Relaxed structures: CuInO2

In CuInO2, every In atom was replaced by Sc or Y. Each began in the structure of CuInO2, and the atoms and the lattice relaxed within its symmetry.

CuInO2 (P63/mmc), relaxed in PBE (GPAW):
{"group": "P6_3/mmc", "cell": {"a": 3.349, "c": 11.713}, "sites": [["Cu", "2c", "1/3", "2/3", 0.25], ["In", "2a", 0, 0, 0], ["O", "4f", "1/3", "2/3", 0.0909]]}

CuInO2 (P63/mmc), relaxed in revPBE (SIESTA):
{"group": "P6_3/mmc", "cell": {"a": 3.403, "c": 11.8}, "sites": [["Cu", "2c", "1/3", "2/3", 0.25], ["In", "2a", 0, 0, 0], ["O", "4f", "1/3", "2/3", 0.091]]}

CuScO2 (P63/mmc), relaxed in PBE (GPAW):
{"group": "P6_3/mmc", "cell": {"a": 3.239, "c": 11.497}, "sites": [["Cu", "2c", "1/3", "2/3", 0.25], ["O", "4f", "1/3", "2/3", 0.0886], ["Sc", "2a", 0, 0, 0]]}

CuScO2 (P63/mmc), relaxed in revPBE (SIESTA):
{"group": "P6_3/mmc", "cell": {"a": 3.261, "c": 11.584}, "sites": [["Cu", "2c", "1/3", "2/3", 0.25], ["O", "4f", "1/3", "2/3", 0.0883], ["Sc", "2a", 0, 0, 0]]}

CuYO2 (P63/mmc), relaxed in PBE (GPAW):
{"group": "P6_3/mmc", "cell": {"a": 3.543, "c": 11.479}, "sites": [["Cu", "2c", "1/3", "2/3", 0.25], ["O", "4f", "1/3", "2/3", 0.0893], ["Y", "2a", 0, 0, 0]]}

CuYO2 (P63/mmc), relaxed in revPBE (SIESTA):
{"group": "P6_3/mmc", "cell": {"a": 3.576, "c": 11.586}, "sites": [["Cu", "2c", "1/3", "2/3", 0.25], ["O", "4f", "1/3", "2/3", 0.0893], ["Y", "2a", 0, 0, 0]]}

CuScO2 (P63/mmc), held on the lattice of CuInO2, relaxed in PBEsol (VASP):
{"group": "P6_3/mmc", "cell": {"a": 3.31, "c": 11.537}, "sites": [["Cu", "2c", "1/3", "2/3", 0.25], ["O", "4f", "1/3", "2/3", 0.0888], ["Sc", "2a", 0, 0, 0]]}

CuScO2 (P63/mmc), held on the lattice of CuInO2, relaxed in PBE (GPAW):
{"group": "P6_3/mmc", "cell": {"a": 3.349, "c": 11.713}, "sites": [["Cu", "2c", "1/3", "2/3", 0.25], ["O", "4f", "1/3", "2/3", 0.0877], ["Sc", "2a", 0, 0, 0]]}

CuScO2 (P63/mmc), held on the lattice of CuInO2, relaxed in revPBE (SIESTA):
{"group": "P6_3/mmc", "cell": {"a": 3.403, "c": 11.801}, "sites": [["Cu", "2c", "1/3", "2/3", 0.25], ["O", "4f", "1/3", "2/3", 0.0869], ["Sc", "2a", 0, 0, 0]]}
